Relaxed structures: VNi3Se4

Biaxial strain was applied to VNi3Se4 in the (001) plane. Positive strain is tensile. The atoms and the rest of the lattice relaxed, so that the only stress is the imposed one.

VNi3Se4 (P-42m), relaxed in HSE06:
{"group": "P-42m", "cell": {"a": 5.287, "c": 5.404}, "sites": [["Ni", "1b", 0.5, 0.5, 0.5], ["Ni", "2f", 0, 0.5, 0.5], ["Se", "4n", 0.2447, 0.2447, 0.2414], ["V", "1d", 0.5, 0.5, 0]]}

VNi3Se4 (P-42m), relaxed in HSEsol:
{"group": "P-42m", "cell": {"a": 5.186, "c": 5.345}, "sites": [["Ni", "1b", 0.5, 0.5, 0.5], ["Ni", "2f", 0, 0.5, 0.5], ["Se", "4n", 0.24, 0.24, 0.2396], ["V", "1d", 0.5, 0.5, 0]]}

VNi3Se4 (P-42m), -1% biaxial strain in the (001) plane, relaxed in r2SCAN:
{"group": "P-42m", "cell": {"a": 5.258, "c": 5.47}, "sites": [["Ni", "1b", 0.5, 0.5, 0.5], ["Ni", "2f", 0, 0.5, 0.5], ["Se", "4n", 0.2416, 0.2416, 0.2434], ["V", "1d", 0.5, 0.5, 0]]}

VNi3Se4 (P-42m), -1% biaxial strain in the (001) plane, relaxed in PBEsol:
{"group": "P-42m", "cell": {"a": 5.156, "c": 5.416}, "sites": [["Ni", "1b", 0.5, 0.5, 0.5], ["Ni", "2f", 0, 0.5, 0.5], ["Se", "4n", 0.2349, 0.2349, 0.2392], ["V", "1d", 0.5, 0.5, 0]]}

VNi3Se4 (P-42m), -1% biaxial strain in the (001) plane, relaxed in HSE06:
{"group": "P-42m", "cell": {"a": 5.236, "c": 5.434}, "sites": [["Ni", "1b", 0.5, 0.5, 0.5], ["Ni", "2f", 0, 0.5, 0.5], ["Se", "4n", 0.2426, 0.2426, 0.2402], ["V", "1d", 0.5, 0.5, 0]]}

VNi3Se4 (P-42m), -1% biaxial strain in the (001) plane, relaxed in HSEsol:
{"group": "P-42m", "cell": {"a": 5.134, "c": 5.38}, "sites": [["Ni", "1b", 0.5, 0.5, 0.5], ["Ni", "2f", 0, 0.5, 0.5], ["Se", "4n", 0.2381, 0.2381, 0.2384], ["V", "1d", 0.5, 0.5, 0]]}

VNi3Se4 (P-42m), +1% biaxial strain in the (001) plane, relaxed in r2SCAN:
{"group": "P-42m", "cell": {"a": 5.364, "c": 5.4}, "sites": [["Ni", "1b", 0.5, 0.5, 0.5], ["Ni", "2f", 0, 0.5, 0.5], ["Se", "4n", 0.2453, 0.2453, 0.2459], ["V", "1d", 0.5, 0.5, 0]]}

VNi3Se4 (P-42m), +1% biaxial strain in the (001) plane, relaxed in PBEsol:
{"group": "P-42m", "cell": {"a": 5.261, "c": 5.343}, "sites": [["Ni", "1b", 0.5, 0.5, 0.5], ["Ni", "2f", 0, 0.5, 0.5], ["Se", "4n", 0.2387, 0.2387, 0.2416], ["V", "1d", 0.5, 0.5, 0]]}

VNi3Se4 (P-42m), +1% biaxial strain in the (001) plane, relaxed in HSE06:
{"group": "P-42m", "cell": {"a": 5.341, "c": 5.374}, "sites": [["Ni", "1b", 0.5, 0.5, 0.5], ["Ni", "2f", 0, 0.5, 0.5], ["Se", "4n", 0.2469, 0.2469, 0.2429], ["V", "1d", 0.5, 0.5, 0]]}

VNi3Se4 (P-42m), +1% biaxial strain in the (001) plane, relaxed in HSEsol:
{"group": "P-42m", "cell": {"a": 5.238, "c": 5.313}, "sites": [["Ni", "1b", 0.5, 0.5, 0.5], ["Ni", "2f", 0, 0.5, 0.5], ["Se", "4n", 0.242, 0.242, 0.2408], ["V", "1d", 0.5, 0.5, 0]]}

VNi3Se4 (P-42m), +2% biaxial strain in the (001) plane, relaxed in r2SCAN:
{"group": "P-42m", "cell": {"a": 5.417, "c": 5.368}, "sites": [["Ni", "1b", 0.5, 0.5, 0.5], ["Ni", "2f", 0, 0.5, 0.5], ["Se", "4n", 0.2471, 0.2471, 0.2472], ["V", "1d", 0.5, 0.5, 0]]}

VNi3Se4 (P-42m), +2% biaxial strain in the (001) plane, relaxed in PBEsol:
{"group": "P-42m", "cell": {"a": 5.313, "c": 5.313}, "sites": [["Ni", "1b", 0.5, 0.5, 0.5], ["Ni", "2f", 0, 0.5, 0.5], ["Se", "4n", 0.2407, 0.2407, 0.243], ["V", "1d", 0.5, 0.5, 0]]}

VNi3Se4 (P-42m), +2% biaxial strain in the (001) plane, relaxed in HSE06:
{"group": "P-42m", "cell": {"a": 5.394, "c": 5.345}, "sites": [["Ni", "1b", 0.5, 0.5, 0.5], ["Ni", "2f", 0, 0.5, 0.5], ["Se", "4n", 0.2492, 0.2492, 0.245], ["V", "1d", 0.5, 0.5, 0]]}

VNi3Se4 (P-42m), +2% biaxial strain in the (001) plane, relaxed in HSEsol:
{"group": "P-42m", "cell": {"a": 5.29, "c": 5.282}, "sites": [["Ni", "1b", 0.5, 0.5, 0.5], ["Ni", "2f", 0, 0.5, 0.5], ["Se", "4n", 0.2441, 0.2441, 0.2423], ["V", "1d", 0.5, 0.5, 0]]}

VNi3Se4 (P-42m), +2% biaxial strain in the (001) plane, other dimensions held, relaxed in r2SCAN:
{"group": "P-42m", "cell": {"a": 5.417, "c": 5.434}, "sites": [["Ni", "1b", 0.5, 0.5, 0.5], ["Ni", "2f", 0, 0.5, 0.5], ["Se", "4n", 0.2485, 0.2485, 0.2482], ["V", "1d", 0.5, 0.5, 0]]}

VNi3Se4 (P-42m), +2% biaxial strain in the (001) plane, other dimensions held, relaxed in PBEsol:
{"group": "P-42m", "cell": {"a": 5.313, "c": 5.377}, "sites": [["Ni", "1b", 0.5, 0.5, 0.5], ["Ni", "2f", 0, 0.5, 0.5], ["Se", "4n", 0.2423, 0.2423, 0.2443], ["V", "1d", 0.5, 0.5, 0]]}

VNi3Se4 (P-42m), +2% biaxial strain in the (001) plane, other dimensions held, relaxed in HSE06:
{"group": "P-42m", "cell": {"a": 5.394, "c": 5.404}, "sites": [["Ni", "1b", 0.5, 0.5, 0.5], ["Ni", "2f", 0, 0.5, 0.5], ["Se", "4n", 0.2506, 0.2506, 0.2459], ["V", "1d", 0.5, 0.5, 0]]}

VNi3Se4 (P-42m), +2% biaxial strain in the (001) plane, other dimensions held, relaxed in HSEsol:
{"group": "P-42m", "cell": {"a": 5.29, "c": 5.346}, "sites": [["Ni", "1b", 0.5, 0.5, 0.5], ["Ni", "2f", 0, 0.5, 0.5], ["Se", "4n", 0.2457, 0.2457, 0.2433], ["V", "1d", 0.5, 0.5, 0]]}
